Relaxed structures: TaRu5Al4

In TaRu5Al4, every Ru atom was replaced by Ni or Cu. Each began in the structure of TaRu5Al4, and the atoms and the lattice relaxed within its symmetry.

TaRu5Al4 (P4/mmm), relaxed in PBEsol (our DFT code):
{"group": "P4/mmm", "cell": {"a": 3.033, "c": 14.909}, "sites": [["Al", "2g", 0, 0, 0.208], ["Al", "2g", 0, 0, 0.4021], ["Ru", "1d", 0.5, 0.5, 0.5], ["Ru", "2h", 0.5, 0.5, 0.1037], ["Ru", "2h", 0.5, 0.5, 0.3022], ["Ta", "1a", 0, 0, 0]]}

TaRu5Al4 (P4/mmm), relaxed in AM05 (VASP):
{"group": "P4/mmm", "cell": {"a": 3.03, "c": 14.897}, "sites": [["Al", "2g", 0, 0, 0.2077], ["Al", "2g", 0, 0, 0.402], ["Ru", "1d", 0.5, 0.5, 0.5], ["Ru", "2h", 0.5, 0.5, 0.1036], ["Ru", "2h", 0.5, 0.5, 0.3022], ["Ta", "1a", 0, 0, 0]]}

TaRu5Al4 (P4/mmm), relaxed in MS0 (VASP):
{"group": "P4/mmm", "cell": {"a": 3.035, "c": 14.952}, "sites": [["Al", "2g", 0, 0, 0.2082], ["Al", "2g", 0, 0, 0.4021], ["Ru", "1d", 0.5, 0.5, 0.5], ["Ru", "2h", 0.5, 0.5, 0.1032], ["Ru", "2h", 0.5, 0.5, 0.3018], ["Ta", "1a", 0, 0, 0]]}

TaNi5Al4 (P4/mmm), relaxed in PBEsol (our DFT code):
{"group": "P4/mmm", "cell": {"a": 2.825, "c": 15.207}, "sites": [["Al", "2g", 0, 0, 0.2116], ["Al", "2g", 0, 0, 0.4039], ["Ni", "1d", 0.5, 0.5, 0.5], ["Ni", "2h", 0.5, 0.5, 0.1181], ["Ni", "2h", 0.5, 0.5, 0.3077], ["Ta", "1a", 0, 0, 0]]}

TaNi5Al4 (P4/mmm), relaxed in AM05 (VASP):
{"group": "P4/mmm", "cell": {"a": 2.824, "c": 15.199}, "sites": [["Al", "2g", 0, 0, 0.2115], ["Al", "2g", 0, 0, 0.4039], ["Ni", "1d", 0.5, 0.5, 0.5], ["Ni", "2h", 0.5, 0.5, 0.1178], ["Ni", "2h", 0.5, 0.5, 0.3076], ["Ta", "1a", 0, 0, 0]]}

TaNi5Al4 (P4/mmm), relaxed in MS0 (VASP):
{"group": "P4/mmm", "cell": {"a": 2.819, "c": 15.197}, "sites": [["Al", "2g", 0, 0, 0.2115], ["Al", "2g", 0, 0, 0.4038], ["Ni", "1d", 0.5, 0.5, 0.5], ["Ni", "2h", 0.5, 0.5, 0.118], ["Ni", "2h", 0.5, 0.5, 0.3072], ["Ta", "1a", 0, 0, 0]]}

TaNi5Al4 (P4/mmm), relaxed in r2SCAN (GPAW):
{"group": "P4/mmm", "cell": {"a": 2.834, "c": 15.216}, "sites": [["Al", "2g", 0, 0, 0.2125], ["Al", "2g", 0, 0, 0.4042], ["Ni", "1d", 0.5, 0.5, 0.5], ["Ni", "2h", 0.5, 0.5, 0.1192], ["Ni", "2h", 0.5, 0.5, 0.3081], ["Ta", "1a", 0, 0, 0]]}

TaNi5Al4 (P4/mmm), relaxed in HSE06 (our DFT code):
{"group": "P4/mmm", "cell": {"a": 2.828, "c": 15.234}, "sites": [["Al", "2g", 0, 0, 0.212], ["Al", "2g", 0, 0, 0.4042], ["Ni", "1d", 0.5, 0.5, 0.5], ["Ni", "2h", 0.5, 0.5, 0.1199], ["Ni", "2h", 0.5, 0.5, 0.3076], ["Ta", "1a", 0, 0, 0]]}

TaNi5Al4 (P4/mmm), relaxed in HSEsol (our DFT code):
{"group": "P4/mmm", "cell": {"a": 2.807, "c": 15.112}, "sites": [["Al", "2g", 0, 0, 0.2119], ["Al", "2g", 0, 0, 0.4041], ["Ni", "1d", 0.5, 0.5, 0.5], ["Ni", "2h", 0.5, 0.5, 0.1198], ["Ni", "2h", 0.5, 0.5, 0.3075], ["Ta", "1a", 0, 0, 0]]}

TaCu5Al4 (P4/mmm), relaxed in PBEsol (our DFT code):
{"group": "P4/mmm", "cell": {"a": 2.872, "c": 15.952}, "sites": [["Al", "2g", 0, 0, 0.2057], ["Al", "2g", 0, 0, 0.4015], ["Cu", "1d", 0.5, 0.5, 0.5], ["Cu", "2h", 0.5, 0.5, 0.1147], ["Cu", "2h", 0.5, 0.5, 0.3039], ["Ta", "1a", 0, 0, 0]]}

TaCu5Al4 (P4/mmm), relaxed in AM05 (VASP):
{"group": "P4/mmm", "cell": {"a": 2.872, "c": 15.961}, "sites": [["Al", "2g", 0, 0, 0.2056], ["Al", "2g", 0, 0, 0.4014], ["Cu", "1d", 0.5, 0.5, 0.5], ["Cu", "2h", 0.5, 0.5, 0.1145], ["Cu", "2h", 0.5, 0.5, 0.3037], ["Ta", "1a", 0, 0, 0]]}

TaCu5Al4 (P4/mmm), relaxed in MS0 (VASP):
{"group": "P4/mmm", "cell": {"a": 2.882, "c": 15.757}, "sites": [["Al", "2g", 0, 0, 0.2061], ["Al", "2g", 0, 0, 0.4017], ["Cu", "1d", 0.5, 0.5, 0.5], ["Cu", "2h", 0.5, 0.5, 0.1159], ["Cu", "2h", 0.5, 0.5, 0.3042], ["Ta", "1a", 0, 0, 0]]}

TaCu5Al4 (P4/mmm), relaxed in r2SCAN (GPAW):
{"group": "P4/mmm", "cell": {"a": 2.887, "c": 15.966}, "sites": [["Al", "2g", 0, 0, 0.2064], ["Al", "2g", 0, 0, 0.4018], ["Cu", "1d", 0.5, 0.5, 0.5], ["Cu", "2h", 0.5, 0.5, 0.1159], ["Cu", "2h", 0.5, 0.5, 0.3047], ["Ta", "1a", 0, 0, 0]]}

TaCu5Al4 (P4/mmm), relaxed in HSE06 (our DFT code):
{"group": "P4/mmm", "cell": {"a": 2.895, "c": 16.113}, "sites": [["Al", "2g", 0, 0, 0.2046], ["Al", "2g", 0, 0, 0.4012], ["Cu", "1d", 0.5, 0.5, 0.5], ["Cu", "2h", 0.5, 0.5, 0.1156], ["Cu", "2h", 0.5, 0.5, 0.3038], ["Ta", "1a", 0, 0, 0]]}

TaCu5Al4 (P4/mmm), relaxed in HSEsol (our DFT code):
{"group": "P4/mmm", "cell": {"a": 2.873, "c": 15.939}, "sites": [["Al", "2g", 0, 0, 0.2048], ["Al", "2g", 0, 0, 0.4012], ["Cu", "1d", 0.5, 0.5, 0.5], ["Cu", "2h", 0.5, 0.5, 0.1157], ["Cu", "2h", 0.5, 0.5, 0.3038], ["Ta", "1a", 0, 0, 0]]}

TaCu5Al4 (P4/mmm), held on the lattice of TaRu5Al4, relaxed in PBEsol (our DFT code):
{"group": "P4/mmm", "cell": {"a": 3.033, "c": 14.909}, "sites": [["Al", "2g", 0, 0, 0.2068], ["Al", "2g", 0, 0, 0.4036], ["Cu", "1d", 0.5, 0.5, 0.5], ["Cu", "2h", 0.5, 0.5, 0.1176], ["Cu", "2h", 0.5, 0.5, 0.308], ["Ta", "1a", 0, 0, 0]]}

TaCu5Al4 (P4/mmm), held on the lattice of TaRu5Al4, relaxed in AM05 (VASP):
{"group": "P4/mmm", "cell": {"a": 3.03, "c": 14.897}, "sites": [["Al", "2g", 0, 0, 0.2067], ["Al", "2g", 0, 0, 0.4036], ["Cu", "1d", 0.5, 0.5, 0.5], ["Cu", "2h", 0.5, 0.5, 0.1172], ["Cu", "2h", 0.5, 0.5, 0.3078], ["Ta", "1a", 0, 0, 0]]}

TaCu5Al4 (P4/mmm), held on the lattice of TaRu5Al4, relaxed in MS0 (VASP):
{"group": "P4/mmm", "cell": {"a": 3.035, "c": 14.953}, "sites": [["Al", "2g", 0, 0, 0.2058], ["Al", "2g", 0, 0, 0.4031], ["Cu", "1d", 0.5, 0.5, 0.5], ["Cu", "2h", 0.5, 0.5, 0.1171], ["Cu", "2h", 0.5, 0.5, 0.3068], ["Ta", "1a", 0, 0, 0]]}

TaCu5Al4 (P4/mmm), held on the lattice of TaRu5Al4, relaxed in r2SCAN (GPAW):
{"group": "P4/mmm", "cell": {"a": 3.049, "c": 14.981}, "sites": [["Al", "2g", 0, 0, 0.2074], ["Al", "2g", 0, 0, 0.4041], ["Cu", "1d", 0.5, 0.5, 0.5], ["Cu", "2h", 0.5, 0.5, 0.1186], ["Cu", "2h", 0.5, 0.5, 0.3087], ["Ta", "1a", 0, 0, 0]]}

TaCu5Al4 (P4/mmm), held on the lattice of TaRu5Al4, relaxed in HSE06 (our DFT code):
{"group": "P4/mmm", "cell": {"a": 3.032, "c": 14.91}, "sites": [["Al", "2g", 0, 0, 0.2061], ["Al", "2g", 0, 0, 0.4038], ["Cu", "1d", 0.5, 0.5, 0.5], ["Cu", "2h", 0.5, 0.5, 0.1188], ["Cu", "2h", 0.5, 0.5, 0.3084], ["Ta", "1a", 0, 0, 0]]}

TaCu5Al4 (P4/mmm), held on the lattice of TaRu5Al4, relaxed in HSEsol (our DFT code):
{"group": "P4/mmm", "cell": {"a": 3.015, "c": 14.821}, "sites": [["Al", "2g", 0, 0, 0.206], ["Al", "2g", 0, 0, 0.4038], ["Cu", "1d", 0.5, 0.5, 0.5], ["Cu", "2h", 0.5, 0.5, 0.1186], ["Cu", "2h", 0.5, 0.5, 0.3083], ["Ta", "1a", 0, 0, 0]]}
